Fe9Cu3C5 (P-62m)

The starting structure is that of Pt9Cu3B5 (P-62m), with Pt replaced by Fe, and B replaced by C.

VASP relaxed the atoms and the lattice in PBE, with PBE PAW potentials (C, Fe_pv, Cu), a 520 eV cutoff, Gaussian smearing of 0.1 eV and 4×4×10 k-points along the computed cell's own vectors. The spins are collinear and spin–orbit coupling is left out, so no moment has an orbital part. An atom's moment is the part within a sphere round it, so the atoms' moments needn't add up to the cell's. In a test, such moments on V to Ni lay typically 0.2 to 0.4 μB from measured ordered moments. In a test, a search of spin orders like the one below ended with antiparallel spins for three in four known antiferromagnets, and with parallel ones for seven in eight ferromagnets.

Computing times, on virtual CPUs of a shared server
Method | k-points | Work | Runs | Total CPU time
PBE (VASP) | 4×4×10 | 1 cell of 17 atoms, relaxed | 4 | 11 h
A total includes any relaxation, mostly from another method's geometry, and further runs for band edges, spin states, other properties or references, whose cells and meshes can differ.

The PBE formation energy is against the pure elements, each relaxed by the same method, and has no fitted corrections. In a test on known compounds, such values lay typically 0.05 eV per atom from measured enthalpies, and over 0.18 in one case of ten.

Property | Method and value
Net spin moment of the 17-atom cell | PBE gives 12.21 μB
Formation energy | PBE gives 0.249 eV/atom
Volume | PBE gives 9.27 Å³ per atom

In PBE the state given has parallel spins, and no gap or one of under 0.1 eV. Its spins started with sizes of 3 μB on Fe. The crystal was first relaxed from a start with parallel spins, and two other patterns of signs were then tried at that geometry. The first state is the one given. The nearest other had antiparallel spins that don't cancel, with a net moment of 0.15 μB for this cell, and lay 60 meV per atom of Fe above it. An order that wasn't tried may lie lower. The relaxation kept the symmetry of the atoms and their starting spins. Any distortions of under 0.02 Å were then averaged out.

As the formation energy is positive, the crystal is unstable against its elements in this method.

The crystal is hexagonal, P-62m (No. 189), with a = 8.358 Å, c = 2.606 Å. These and the sites are of the conventional cell, and the computed one has 17 atoms.

Element | Site | Position | Spin moment in PBE (μB)
C | 3g | 0, 0.8058, 1/2 | −0.12
C | 2c | 1/3, 2/3, 0 | −0.10
Fe | 6k | 0.2624, 0.4605, 1/2 | 1.44
Fe | 3f | 0, 0.1677, 0 | 1.36
Cu | 3f | 0, 0.4540, 0 | 0.14